Relaxed structures: Hg2SnSe4

Biaxial strain was applied to Hg2SnSe4 in the (001) plane. Positive strain is tensile. The atoms and the rest of the lattice relaxed, so that the only stress is the imposed one.

Hg2SnSe4 (I-4), relaxed in LDA (VASP):
{"group": "I-4", "cell": {"a": 5.728, "c": 11.405}, "sites": [["Hg", "2b", 0, 0, 0.5], ["Hg", "2c", 0, 0.5, 0.25], ["Se", "8g", 0.2031, 0.2187, 0.8907], ["Sn", "2d", 0, 0.5, 0.75]]}

Hg2SnSe4 (I-4), -1% biaxial strain in the (001) plane, relaxed in LDA (VASP):
{"group": "I-4", "cell": {"a": 5.671, "c": 11.543}, "sites": [["Hg", "2b", 0, 0, 0.5], ["Hg", "2c", 0, 0.5, 0.25], ["Se", "8g", 0.202, 0.2174, 0.8904], ["Sn", "2d", 0, 0.5, 0.75]]}

Hg2SnSe4 (I-4), -2% biaxial strain in the (001) plane, relaxed in LDA (VASP):
{"group": "I-4", "cell": {"a": 5.614, "c": 11.681}, "sites": [["Hg", "2b", 0, 0, 0.5], ["Hg", "2c", 0, 0.5, 0.25], ["Se", "8g", 0.2011, 0.2161, 0.8902], ["Sn", "2d", 0, 0.5, 0.75]]}

Hg2SnSe4 (I-4), -3% biaxial strain in the (001) plane, relaxed in LDA (VASP):
{"group": "I-4", "cell": {"a": 5.556, "c": 11.822}, "sites": [["Hg", "2b", 0, 0, 0.5], ["Hg", "2c", 0, 0.5, 0.25], ["Se", "8g", 0.2003, 0.215, 0.8898], ["Sn", "2d", 0, 0.5, 0.75]]}

Hg2SnSe4 (I-4), -3% biaxial strain in the (001) plane, other dimensions held, relaxed in LDA (VASP):
{"group": "I-4", "cell": {"a": 5.556, "c": 11.405}, "sites": [["Hg", "2b", 0, 0, 0.5], ["Hg", "2c", 0, 0.5, 0.25], ["Se", "8g", 0.1972, 0.2115, 0.893], ["Sn", "2d", 0, 0.5, 0.75]]}
